Relaxed structures: CaCuOS

In CaCuOS, every Cu atom was replaced by Mn, Fe, Co or Pd. Each began in the structure of CaCuOS, and the atoms and the lattice relaxed within its symmetry.

CaPdOS (Pmmm), held on the lattice of CaCuOS, relaxed in PBE (VASP):
{"group": "Pmmm", "cell": {"a": 3.695, "b": 4.061, "c": 4.474}, "sites": [["Ca", "1h", 0.5, 0.5, 0.5], ["O", "1e", 0, 0.5, 0], ["Pd", "1a", 0, 0, 0], ["S", "1c", 0, 0, 0.5]]}
